Computed properties of HfV2B6 (P6/mmm)

This crystal was built from HfZr2B6 (P6/mmm) by replacing Zr by V.

Our DFT code relaxed the cell in r2SCAN, with our DFT code's soft PAW datasets, plane waves to 500 eV, Gaussian smearing of 0.1 eV. A copy was also relaxed with the hybrid HSE06 (our DFT code) and PBEsol (our DFT code).

Computing times, on virtual CPUs of a shared AMD EPYC server
Method | k-points | One run
r2SCAN (our DFT code) | 6×6×8 | 14 s on 1 CPU
PBEsol (our DFT code) | 6×6×8 | 13 s on 1 CPU
OFR2 (VASP) | 6×6×8 | not given
MS2 (GPAW) | 6×6×8 | not given
HSE06 (our DFT code) | 6×6×8 | 41 s on 2 CPUs
HSE12 (our DFT code) | 6×6×8 | 49 s on 2 CPUs
PBEsol+DMFT (w2dynamics) | 18×12×12 | not given
One run is the wall time to compute the 9-atom cell from scratch, at fixed geometry with those k-points, plus any analysis of its bands, orbitals and charges, which differs between methods. DMFT's k-points and times are for primitive cells, which can have fewer atoms, and one run covers its bands and all the iterations of its loop.

The resistivity is only the part that phonons cause in a perfect, ordered crystal, by the Boltzmann equation with harmonic phonons and no thermal expansion. In tests, half of 74 compounds measured 1.1 to 2 times r2SCAN's value, or 1.2 to 2.1 times PBEsol's, in part from their defects. A quarter measured more, carbides often several times as much, and a few about a third less than was computed. Spin-orbit coupling is left out, and can matter with Hf: in tests with Ta, W, Re, Ir and Pt, leaving it out put the resistivity 4 to 36% low. The mean over directions is the inverse of the mean conductivity, and is near a polycrystal's value. HSE06 tends to make a metal's bands too wide and its moments too large, so a GGA is often nearer to measurement.

{"space_group": "P6/mmm (No. 191)", "abc_angstrom": [5.265, 5.265, 3.199], "angles": [90, 90, 120], "sites": [["B", "6k", 0, 0.339, 0.5], ["V", "2c", 0.3333, 0.6667, 0], ["Hf", "1a", 0, 0, 0]]}

Property | r2SCAN | HSE06 | PBEsol
Formation energy (eV/atom) | −0.800 | −0.814 | −0.822
Volume per atom (Å³) | 8.53 | 8.43 | 8.42
Resistivity from phonons at 300 K (mean over directions), in μΩ cm | 11.27 | n/a | 9.83
Bulk modulus (GPa) | n/a | 287 | 279

It has no band gap in r2SCAN, and the states at the Fermi level are mainly V d. It has none in HSE06 or HSE12 either. Dynamical mean-field theory (PBEsol+DMFT in w2dynamics; U = 4.9 eV and J = 0.64 eV on V d) describes the paramagnet at 600 K. Such results depend on U and J. The paramagnet is a Fermi liquid. It has a mass enhancement of 1.2 and no large unscreened d moment.

At 0 K, r2SCAN finds no imaginary vibration in a supercell of 144 atoms.